Computed properties of IrCu (Cmmm)

This crystal was built from NiCu (Cmmm; itself made from Cu by substitution) by replacing Ni by Ir.

The geometry is from PBE (Quantum ESPRESSO, 45 Ry cutoff) under symmetry constraints. Values from the machine-learned potential MACE-MPA-0 follow a separate relaxation.

Computing times, on virtual CPUs of a shared server
Method | k-points | One run
PBE (Quantum ESPRESSO) | 17×17×9 | 2.6 min on 1 CPU
LAK (VASP) | 17×17×9 | not given
MACE-MPA-0 | n/a | under 1 s on 1 CPU
One run is the wall time to compute the 2-atom cell from scratch, at fixed geometry with those k-points, plus any analysis of its bands, orbitals and charges, which differs between methods.

A machine-learned potential finds that this structure, once disturbed, distorts and gains at least 97 meV per atom. The density of states is a broadened average over interpolated bands, and can be 20% or more from the value at the Fermi level itself. The Fermi velocity is from interpolated bands, which at times puts it 10 to 20% too low.

Property | PBE | MACE-MPA-0
Formation energy (eV/atom) | 0.186 | 0.189
Volume per atom (Å³) | 13.69 | 13.66
Density of states at E_F (states/eV per atom) | 1.04 | n/a
Mean Fermi velocity (10⁵ m/s) | 4.1 | n/a

It has no band gap in PBE, and the states at the Fermi level are mainly Ir d.

At 0 K, MACE-MPA-0 finds it unstable against strain. In PBE it is unstable against its elements.

The crystal is orthorhombic (Cmmm). Its primitive cell in JSON:
{"lattice_angstrom": [[1.3468, -2.2928, 0.0], [1.3468, 2.2928, 0.0], [0.0, 0.0, 4.4344]], "species": ["Ir", "Cu"], "fractional": [[0.0, 0.0, 0.0], [0.5, 0.5, 0.5]]}